Relaxed structures: SiC

Biaxial strain was applied to SiC in the (111) plane. Positive strain is tensile. The atoms and the rest of the lattice relaxed, so that the only stress is the imposed one.

SiC (F-43m), relaxed in WC (ABINIT):
{"group": "F-43m", "cell": {"a": 4.354}, "sites": [["C", "4c", 0.25, 0.25, 0.25], ["Si", "4a", 0, 0, 0]]}

SiC (F-43m), -0.5% biaxial strain in the (111) plane, relaxed in r2SCAN (VASP):
{"group": "R3m", "cell": {"a": 3.064, "c": 7.55}, "sites": [["C", "3a", 0, 0, 0.2498], ["Si", "3a", 0, 0, 0.0002]]}

SiC (F-43m), -0.5% biaxial strain in the (111) plane, relaxed in WC (ABINIT):
{"group": "R3m", "cell": {"a": 3.063, "c": 7.549}, "sites": [["C", "3a", 0, 0, 0.2498], ["Si", "3a", 0, 0, 0.0002]]}

SiC (F-43m), -0.5% biaxial strain in the (111) plane, relaxed in CAM-B3LYP (VASP):
{"group": "R3m", "cell": {"a": 3.059, "c": 7.536}, "sites": [["C", "3a", 0, 0, 0.7502], ["Si", "3a", 0, 0, 0.9998]]}

SiC (F-43m), +0.5% biaxial strain in the (111) plane, relaxed in r2SCAN (VASP):
{"group": "R3m", "cell": {"a": 3.095, "c": 7.537}, "sites": [["C", "3a", 0, 0, 0.7498], ["Si", "3a", 0, 0, 0.0002]]}

SiC (F-43m), +0.5% biaxial strain in the (111) plane, relaxed in WC (ABINIT):
{"group": "R3m", "cell": {"a": 3.094, "c": 7.533}, "sites": [["C", "3a", 0, 0, 0.7498], ["Si", "3a", 0, 0, 0.0002]]}

SiC (F-43m), +0.5% biaxial strain in the (111) plane, relaxed in CAM-B3LYP (VASP):
{"group": "R3m", "cell": {"a": 3.089, "c": 7.523}, "sites": [["C", "3a", 0, 0, 0.2502], ["Si", "3a", 0, 0, 0.9998]]}

SiC (F-43m), +1% biaxial strain in the (111) plane, relaxed in r2SCAN (VASP):
{"group": "R3m", "cell": {"a": 3.11, "c": 7.53}, "sites": [["C", "3a", 0, 0, 0.7497], ["Si", "3a", 0, 0, 0.0003]]}

SiC (F-43m), +1% biaxial strain in the (111) plane, relaxed in WC (ABINIT):
{"group": "R3m", "cell": {"a": 3.109, "c": 7.525}, "sites": [["C", "3a", 0, 0, 0.7496], ["Si", "3a", 0, 0, 0.0004]]}

SiC (F-43m), +1% biaxial strain in the (111) plane, relaxed in CAM-B3LYP (VASP):
{"group": "R3m", "cell": {"a": 3.105, "c": 7.517}, "sites": [["C", "3a", 0, 0, 0.7497], ["Si", "3a", 0, 0, 0.0003]]}

SiC (F-43m), +1% biaxial strain in the (111) plane, other dimensions held, relaxed in r2SCAN (VASP):
{"group": "R3m", "cell": {"a": 3.11, "c": 7.543}, "sites": [["C", "3a", 0, 0, 0.7497], ["Si", "3a", 0, 0, 0.0003]]}

SiC (F-43m), +1% biaxial strain in the (111) plane, other dimensions held, relaxed in WC (ABINIT):
{"group": "R3m", "cell": {"a": 3.109, "c": 7.541}, "sites": [["C", "3a", 0, 0, 0.7497], ["Si", "3a", 0, 0, 0.0003]]}

SiC (F-43m), +1% biaxial strain in the (111) plane, other dimensions held, relaxed in CAM-B3LYP (VASP):
{"group": "R3m", "cell": {"a": 3.105, "c": 7.53}, "sites": [["C", "3a", 0, 0, 0.7498], ["Si", "3a", 0, 0, 0.0002]]}
